Computed properties of Zr2VSnSe8 (P-3m1)

This crystal was modelled from Hf2VSnSe8 (P-3m1; itself made from HfSe2 by substitution) by replacing Hf by Zr.

How was it computed?
The geometry is from PBE+D3(BJ) (VASP, 500 eV cutoff) under symmetry constraints. Single-point runs followed with r2SCAN (GPAW) and LDA (Quantum ESPRESSO).

Computing times, on virtual CPUs of a shared server
Method | k-points | One run
PBE+D3(BJ) (VASP) | 10×10×1 | not given
LDA (Quantum ESPRESSO) | 10×10×1 | 10 min on 4 CPUs
r2SCAN (GPAW) | 10×10×1 | not given
One run is the wall time to compute the 12-atom cell from scratch, at fixed geometry with those k-points, plus any analysis of its bands, orbitals and charges, which differs between methods.

A machine-learned potential finds that this structure, once disturbed, distorts and gains at least 7 meV per atom. The density of states is a broadened average over interpolated bands, and can be 20% or more from the value at the Fermi level itself. The spins were started parallel, and another order may lie lower.

Where are the atoms?
data_Zr2VSnSe8
_symmetry_space_group_name_H-M 'P-3m1'
_symmetry_Int_Tables_number 164
_cell_length_a 3.692
_cell_length_b 3.692
_cell_length_c 23.669
_cell_angle_alpha 90
_cell_angle_beta 90
_cell_angle_gamma 120
loop_
_atom_site_label
_atom_site_fract_x
_atom_site_fract_y
_atom_site_fract_z
V1 0 0 0.5
Se1 0.6667 0.3333 0.1892
Se2 0.3333 0.6667 0.0694
Se3 0.6667 0.3333 0.4408
Se4 0.3333 0.6667 0.3262
Sn1 0 0 0
Zr1 0 0 0.2576

What does the calculation predict?
Formation energy (eV/atom): PBE+D3(BJ) gives −0.888
Spin moment per atom (μB): PBE+D3(BJ) gives 0.09, r2SCAN gives 0.09, LDA gives 0.00
Volume per atom (Å³): PBE+D3(BJ) gives 23.29
Density of states within 0.4 eV of E_F (states/eV per atom): PBE+D3(BJ) gives 0.34, r2SCAN gives 0.26, LDA gives 0.46

It has no band gap in PBE+D3(BJ), and the states at the Fermi level are mainly V d and Se p.